CaAuInGa (Cmc21)

The starting structure is a calculated one from the Open Quantum Materials Database.

Method
The geometry is from r2SCAN (VASP, 450 eV cutoff) under symmetry constraints. Values from PBEsol (GPAW) and the machine-learned potential PET-OMat-S follow a separate relaxation.

Computing times, on virtual CPUs of a shared Intel Xeon server
Method | k-points | One run
r2SCAN (VASP) | 8×8×5 | not given
r2SCAN (GPAW) | 8×8×5 | 3.5 min on 8 CPUs
PBEsol (GPAW) | 8×8×5 | 3.5 min on 2 CPUs
r2SCAN-L (VASP) | 8×8×5 | not given
PET-OMat-S | n/a | under 1 s on 1 CPU
One run is the wall time to compute the 8-atom cell from scratch, at fixed geometry with those k-points, plus any analysis of its bands, orbitals and charges, which differs between methods.

The density of states is a broadened average over interpolated bands, and can be 20% or more from the value at the Fermi level itself.

Structure
The crystal is orthorhombic (Cmc21). Its primitive cell in POSCAR format:
CaAuInGa
1.0
2.2775 -5.2984 0
2.2775 5.2984 0
0 0 7.1777
Ca Ga In Au
2 2 2 2
Direct
0.9149 0.0851 0.999
0.0851 0.9149 0.499
0.6432 0.3568 0.783
0.3568 0.6432 0.283
0.6195 0.3805 0.1783
0.3805 0.6195 0.6783
0.7952 0.2048 0.4741
0.2048 0.7952 0.9741

Properties
Property | Method and value
Formation energy (eV/atom) | r2SCAN gives −0.617, PBEsol gives −0.598, PET-OMat-S gives −0.547
Volume per atom (Å³) | r2SCAN gives 21.65, PBEsol gives 21.15, PET-OMat-S gives 22.43
Bulk modulus (GPa) | PET-OMat-S gives 56
Density of states at E_F (states/eV per atom) | r2SCAN gives 0.30, PBEsol gives 0.33

It has no band gap in r2SCAN.

Stability
At 0 K, PET-OMat-S finds no imaginary vibration in a supercell of 64 atoms.